Relaxed structures: AgCuHgSnS4

In AgCuHgSnS4, one Sn atom in 4 was replaced by In or Bi. All runs used one cell of 32 atoms, in which the atoms and the lattice relaxed.

In substituting for Sn in AgCuHgSnS4 (I-4), 1 in 4, relaxed in r2SCAN:
{"group": "I-4", "cell": {"a": 8.091, "c": 22.399}, "sites": [["Ag", "8g", 0.2495, 0.2504, 0.3738], ["Cu", "8g", 0.2472, 0.7486, 0.3747], ["Hg", "4e", 0, 0, 0.2555], ["Hg", "4f", 0, 0.5, 0.5025], ["In", "2d", 0, 0.5, 0.75], ["S", "8g", 0.0173, 0.7583, 0.435], ["S", "8g", 0.0188, 0.2595, 0.1846], ["S", "8g", 0.0192, 0.2593, 0.6821], ["S", "8g", 0.0195, 0.7632, 0.9328], ["Sn", "2a", 0, 0, 0], ["Sn", "2b", 0, 0, 0.5], ["Sn", "2c", 0, 0.5, 0.25]]}

In substituting for Sn in AgCuHgSnS4 (I-4), 1 in 4, relaxed in PBEsol:
{"group": "I-4", "cell": {"a": 8.0, "c": 22.259}, "sites": [["Ag", "8g", 0.2493, 0.25, 0.3744], ["Cu", "8g", 0.2475, 0.7491, 0.3748], ["Hg", "4e", 0, 0, 0.2539], ["Hg", "4f", 0, 0.5, 0.5023], ["In", "2d", 0, 0.5, 0.75], ["S", "8g", 0.0166, 0.7558, 0.4338], ["S", "8g", 0.0173, 0.2571, 0.1832], ["S", "8g", 0.0176, 0.2571, 0.6816], ["S", "8g", 0.0182, 0.7604, 0.9317], ["Sn", "2a", 0, 0, 0], ["Sn", "2b", 0, 0, 0.5], ["Sn", "2c", 0, 0.5, 0.25]]}

Bi substituting for Sn in AgCuHgSnS4 (I-4), 1 in 4, relaxed in r2SCAN:
{"group": "I-4", "cell": {"a": 8.148, "c": 22.439}, "sites": [["Ag", "8g", 0.2462, 0.7497, 0.1255], ["Bi", "2d", 0, 0.5, 0.75], ["Cu", "8g", 0.2426, 0.7492, 0.3769], ["Hg", "4e", 0, 0, 0.2514], ["Hg", "4f", 0, 0.5, 0.5046], ["S", "8g", 0.0149, 0.7565, 0.4367], ["S", "8g", 0.0192, 0.245, 0.6779], ["S", "8g", 0.0205, 0.2614, 0.1844], ["S", "8g", 0.0205, 0.7652, 0.9327], ["Sn", "2a", 0, 0, 0], ["Sn", "2b", 0, 0, 0.5], ["Sn", "2c", 0, 0.5, 0.25]]}

Bi substituting for Sn in AgCuHgSnS4 (I-4), 1 in 4, relaxed in PBEsol:
{"group": "I-4", "cell": {"a": 8.066, "c": 22.234}, "sites": [["Ag", "8g", 0.2472, 0.75, 0.1252], ["Bi", "2d", 0, 0.5, 0.75], ["Cu", "8g", 0.2439, 0.7479, 0.3767], ["Hg", "4e", 0, 0, 0.2509], ["Hg", "4f", 0, 0.5, 0.5038], ["S", "8g", 0.0139, 0.7543, 0.4353], ["S", "8g", 0.018, 0.243, 0.6771], ["S", "8g", 0.0185, 0.2587, 0.183], ["S", "8g", 0.0191, 0.7623, 0.9316], ["Sn", "2a", 0, 0, 0], ["Sn", "2b", 0, 0, 0.5], ["Sn", "2c", 0, 0.5, 0.25]]}
